H2BiSbS4 (Cm)

This crystal was built from HSbS2 (C2/m) by replacing 50% of the Sb by Bi in an ordered pattern.

The geometry is from rVV10 (our DFT code, 420 eV cutoff) under symmetry constraints. Single-point runs followed with LDA (Quantum ESPRESSO).

Computing times, on virtual CPUs of a shared AMD EPYC server
Method | k-points | One run
rVV10 (our DFT code) | 7×5×7 | 82 s on 1 CPU
LDA (Quantum ESPRESSO) | 7×5×7 | not given
One run is the wall time to compute the 8-atom cell from scratch, at fixed geometry with those k-points, plus any analysis of its bands, orbitals and charges, which differs between methods.

A machine-learned potential finds that this structure, once disturbed, distorts and gains at least 17 meV per atom. Spin-orbit coupling is left out of the properties listed below, though the crystal holds Bi and Sb. The formation energy's elemental references include the S8 molecule. The geometry comes from the rVV10 functional, which tends to make lattice constants too large, by up to about 3%.

Monoclinic, Cm (No. 8), with a = 16.183 Å, b = 4.084 Å, c = 5.675 Å, β = 90.7°
H 2a (0.4295, 0, 0.035), 2a (0.5747, 0, 0.986)
S 2a (0.1890, 0, 0.255), 2a (0.8140, 0, 0.709), 2a (0.4319, 0, 0.275), 2a (0.5618, 0, 0.748)
Bi 2a (0.1836, 0, 0.725)
Sb 2a (0.8155, 0, 0.268)

Band gap (eV): rVV10 gives 0.66, LDA gives 0.57
Formation energy (eV/atom): rVV10 gives −0.314
Volume per atom (Å³): rVV10 gives 23.44
Harmonic-mean electron mass (m_e): rVV10 gives 0.373

In rVV10 the gap is indirect; the valence edge is mainly S p; the conduction edge is mainly Bi p and Sb p. Local-orbital BLYP+D3 in the program SIESTA has no result, as its relaxation didn't settle in 14 steps. Local-orbital LDA in the program CP2K has no result, as its relaxation didn't settle in 14 steps. The cohesive energies that follow leave out zero-point motion and spin-orbit coupling. Auxiliary-field quantum Monte Carlo (AFQMC, in our DFT code with VASP) gives a cohesive energy of 2.99 ± 0.08 eV/atom at the rVV10 geometry, while PBEsol gives 3.24, r2SCAN gives 2.90, Hartree-Fock gives 1.22 and the RPA on Hartree-Fock's orbitals gives 2.53.

At 0 K, rVV10 finds it unstable, with imaginary vibration at the zone centre (down to 40i cm⁻¹), though vdW-DF3-opt1 in the program Quantum ESPRESSO finds no imaginary vibration at the zone centre.